Orthorhombic Ta2ZrGe6 from first principles

This crystal was built from Ta2NbGe6 (C222) by replacing Nb by Zr.

Method
We optimised the atoms and lattice with plane-wave r2SCAN in our DFT code, keeping the symmetry. For comparison we relaxed it with the hybrid HSE06 (our DFT code).

Computing times, on virtual CPUs of a shared AMD EPYC server
Method | k-points | One run
r2SCAN (our DFT code) | 8×8×5 | 2.2 min on 1 CPU
r2SCAN+rVV10 (VASP) | 8×8×5 | not given
HSE06 (our DFT code) | 8×8×5 | 72 s on 8 CPUs
One run is the wall time to compute the 9-atom cell from scratch, at fixed geometry with those k-points, plus any analysis of its bands, orbitals and charges, which differs between methods.

The resistivity is only the part that phonons cause in a perfect, ordered crystal, by the Boltzmann equation with harmonic phonons and no thermal expansion. In tests, half of 74 compounds measured 1.1 to 2 times r2SCAN's value, or 1.2 to 2.1 times PBEsol's, in part from their defects. A quarter measured more, carbides often several times as much, and a few about a third less than was computed. Spin-orbit coupling is left out, and can matter with Ta: in tests with Ta, W, Re, Ir and Pt, leaving it out put the resistivity 4 to 36% low. The mean over directions is the inverse of the mean conductivity, and is near a polycrystal's value. HSE06 tends to make a metal's bands too wide and its moments too large, so a GGA is often nearer to measurement.

Structure
The crystal is orthorhombic (C222). Its primitive cell in JSON:
{"lattice_angstrom": [[2.5185, -4.3341, 0.0], [2.5185, 4.3341, 0.0], [0.0, 0.0, 6.8491]], "species": ["Ge", "Ge", "Ge", "Ge", "Ge", "Ge", "Zr", "Ta", "Ta"], "fractional": [[0.6603, 0.3397, 0.0], [0.3397, 0.6603, 0.0], [0.8295, 0.6626, 0.3377], [0.1705, 0.3374, 0.3377], [0.6626, 0.8295, 0.6623], [0.3374, 0.1705, 0.6623], [0.0, 0.0, 0.0], [0.0, 0.5, 0.6673], [0.5, 0.0, 0.3327]]}

Properties
Property | Method and value
Formation energy (eV/atom) | r2SCAN gives −0.313, HSE06 gives −0.391
Volume per atom (Å³) | r2SCAN gives 16.61, HSE06 gives 16.50
Resistivity from phonons at 300 K (mean over directions), in μΩ cm | r2SCAN gives 19.5

It has no band gap in r2SCAN, and the states at the Fermi level are mainly Ta d and Ge p. It has none in HSE06 either.

Stability
At 0 K, r2SCAN finds no imaginary vibration in a supercell of 72 atoms.